Computed properties of Fe5CoPt2Ni2 (Pmm2)

The starting structure is that of NiFe (P4/mmm), with 2/5 of the Ni replaced by Pt and 1/5 of the Ni replaced by Co in one ordered arrangement.

Method
Structure relaxed by PBEsol in the program VASP. Also run on that structure: r2SCAN (VASP). Relaxed separately: the machine-learned potential PET-OMat-S.

Computing times, on virtual CPUs of a shared server
Method | k-points | One run
PBEsol (VASP) | 13×9×3 | 4.7 min on 8 CPUs
r2SCAN (VASP) | 13×9×3 | 14 min on 16 CPUs
PET-OMat-S | n/a | under 1 s on 1 CPU
One run is the wall time to compute the 10-atom cell from scratch, at fixed geometry with those k-points, plus any analysis of its bands, orbitals and charges, which differs between methods.

The density of states is a broadened average over interpolated bands, and can be 20% or more from the value at the Fermi level itself. The spins were started parallel, and another order may lie lower.

Properties
Property | Method and value
Formation energy (eV/atom) | PBEsol gives −0.063, PET-OMat-S gives −0.092
Bulk modulus (GPa) | PET-OMat-S gives 130
Density of states within 0.4 eV of E_F (states/eV per atom) | PBEsol gives 0.93, r2SCAN gives 0.70

Stability
At 0 K, PET-OMat-S finds no imaginary vibration in a supercell of 80 atoms.

Structure
{"space_group": "Pmm2 (No. 25)", "abc_angstrom": [2.598, 3.559, 12.89], "angles": [90, 90, 90], "sites": [["Fe", "1a", 0, 0, 0.9833], ["Fe", "1a", 0, 0, 0.7945], ["Fe", "1a", 0, 0, 0.604], ["Fe", "1a", 0, 0, 0.4179], ["Fe", "1a", 0, 0, 0.2003], ["Co", "1d", 0.5, 0.5, 0.5102], ["Ni", "1d", 0.5, 0.5, 0.8902], ["Ni", "1d", 0.5, 0.5, 0.7004], ["Pt", "1d", 0.5, 0.5, 0.3084], ["Pt", "1d", 0.5, 0.5, 0.0909]]}